Relaxed structures: TiSiO4

In TiSiO4, every Ti atom was replaced by Zr, Sn or Hf. Each began in the structure of TiSiO4, and the atoms and the lattice relaxed within its symmetry.

ZrSiO4 (Cmmm), unstable to distortion according to a learned potential, relaxed in LDA (VASP):
{"group": "Cmmm", "cell": {"a": 6.337, "b": 6.506, "c": 2.942}, "sites": [["O", "4g", 0.2231, 0.5, 0], ["O", "4j", 0, 0.1777, 0.5], ["Si", "2a", 0, 0, 0], ["Zr", "2c", 0, 0.5, 0.5]]}

SnSiO4 (Cmmm), held on the lattice of TiSiO4, relaxed in LDA (VASP):
{"group": "Cmmm", "cell": {"a": 6.194, "b": 6.242, "c": 2.77}, "sites": [["O", "4g", 0.223, 0.5, 0], ["O", "4j", 0, 0.179, 0.5], ["Si", "2a", 0, 0, 0], ["Sn", "2c", 0, 0.5, 0.5]]}
